Relaxed structures: HfZrCN

In HfZrCN, one Zr atom in 7 was replaced by Ti, Sn or W. All runs used one cell of 28 atoms, in which the atoms and the lattice relaxed.

Ti substituting for Zr in HfZrCN (R3m), 1 in 7, relaxed in r2SCAN (VASP):
{"group": "R3", "cell": {"a": 8.584, "c": 15.946}, "sites": [["C", "3a", 0, 0, 0.4659], ["C", "9b", 0.048, 0.2385, 0.1327], ["C", "9b", 0.1469, 0.7132, 0.4647], ["Hf", "3a", 0, 0, 0.213], ["Hf", "9b", 0.048, 0.2372, 0.8793], ["Hf", "9b", 0.1435, 0.7132, 0.214], ["N", "3a", 0, 0, 0.962], ["N", "9b", 0.0462, 0.2334, 0.63], ["N", "9b", 0.1423, 0.7141, 0.9621], ["Ti", "3a", 0, 0, 0.7197], ["Zr", "9b", 0.0489, 0.2406, 0.3819], ["Zr", "9b", 0.1424, 0.7163, 0.7151]]}

Ti substituting for Zr in HfZrCN (R3m), 1 in 7, relaxed in PBEsol (VASP):
{"group": "R3", "cell": {"a": 8.531, "c": 15.831}, "sites": [["C", "3a", 0, 0, 0.6085], ["C", "9b", 0.0481, 0.2386, 0.2753], ["C", "9b", 0.1472, 0.713, 0.6072], ["Hf", "3a", 0, 0, 0.3562], ["Hf", "9b", 0.0478, 0.2373, 0.0226], ["Hf", "9b", 0.1432, 0.713, 0.357], ["N", "3a", 0, 0, 0.1052], ["N", "9b", 0.046, 0.2329, 0.7733], ["N", "9b", 0.1425, 0.7142, 0.1052], ["Ti", "3a", 0, 0, 0.862], ["Zr", "9b", 0.0489, 0.2404, 0.5244], ["Zr", "9b", 0.1426, 0.7163, 0.8576]]}

Sn substituting for Zr in HfZrCN (R3m), 1 in 7, relaxed in r2SCAN (VASP):
{"group": "R3", "cell": {"a": 8.636, "c": 16.025}, "sites": [["C", "3a", 0, 0, 0.4662], ["C", "9b", 0.0477, 0.2384, 0.1327], ["C", "9b", 0.1421, 0.7143, 0.4661], ["Hf", "3a", 0, 0, 0.2128], ["Hf", "9b", 0.0509, 0.2403, 0.8804], ["Hf", "9b", 0.1459, 0.717, 0.2131], ["N", "3a", 0, 0, 0.9612], ["N", "9b", 0.0462, 0.2349, 0.6281], ["N", "9b", 0.1426, 0.7149, 0.9617], ["Sn", "3a", 0, 0, 0.7221], ["Zr", "9b", 0.047, 0.236, 0.3821], ["Zr", "9b", 0.1439, 0.7125, 0.7151]]}

Sn substituting for Zr in HfZrCN (R3m), 1 in 7, relaxed in PBEsol (VASP):
{"group": "R3", "cell": {"a": 8.587, "c": 15.917}, "sites": [["C", "3a", 0, 0, 0.8199], ["C", "9b", 0.0479, 0.808, 0.4863], ["C", "9b", 0.1427, 0.4284, 0.82], ["Hf", "3a", 0, 0, 0.0725], ["Hf", "9b", 0.0502, 0.8123, 0.739], ["Hf", "9b", 0.1439, 0.4265, 0.0716], ["N", "3a", 0, 0, 0.3241], ["N", "9b", 0.0478, 0.8092, 0.9903], ["N", "9b", 0.1436, 0.4303, 0.3244], ["Sn", "3a", 0, 0, 0.5633], ["Zr", "9b", 0.046, 0.8106, 0.2378], ["Zr", "9b", 0.1442, 0.4307, 0.5707]]}

W substituting for Zr in HfZrCN (R3m), 1 in 7, relaxed in r2SCAN (VASP):
{"group": "R3", "cell": {"a": 8.581, "c": 15.948}, "sites": [["C", "3a", 0, 0, 0.4652], ["C", "9b", 0.0473, 0.2386, 0.1324], ["C", "9b", 0.1449, 0.7139, 0.4657], ["Hf", "3a", 0, 0, 0.2126], ["Hf", "9b", 0.0487, 0.2368, 0.8789], ["Hf", "9b", 0.1402, 0.71, 0.2126], ["N", "3a", 0, 0, 0.9625], ["N", "9b", 0.0449, 0.2327, 0.6296], ["N", "9b", 0.143, 0.7138, 0.9624], ["W", "3a", 0, 0, 0.7269], ["Zr", "9b", 0.0492, 0.2419, 0.3814], ["Zr", "9b", 0.1427, 0.7176, 0.7147]]}

W substituting for Zr in HfZrCN (R3m), 1 in 7, relaxed in PBEsol (VASP):
{"group": "R3", "cell": {"a": 8.527, "c": 15.833}, "sites": [["C", "3a", 0, 0, 0.6079], ["C", "9b", 0.0476, 0.2387, 0.275], ["C", "9b", 0.1462, 0.7134, 0.6079], ["Hf", "3a", 0, 0, 0.3559], ["Hf", "9b", 0.0484, 0.2375, 0.0225], ["Hf", "9b", 0.14, 0.7102, 0.3556], ["N", "3a", 0, 0, 0.1055], ["N", "9b", 0.0446, 0.2314, 0.773], ["N", "9b", 0.143, 0.714, 0.1055], ["W", "3a", 0, 0, 0.8684], ["Zr", "9b", 0.0491, 0.2413, 0.524], ["Zr", "9b", 0.143, 0.7172, 0.8573]]}
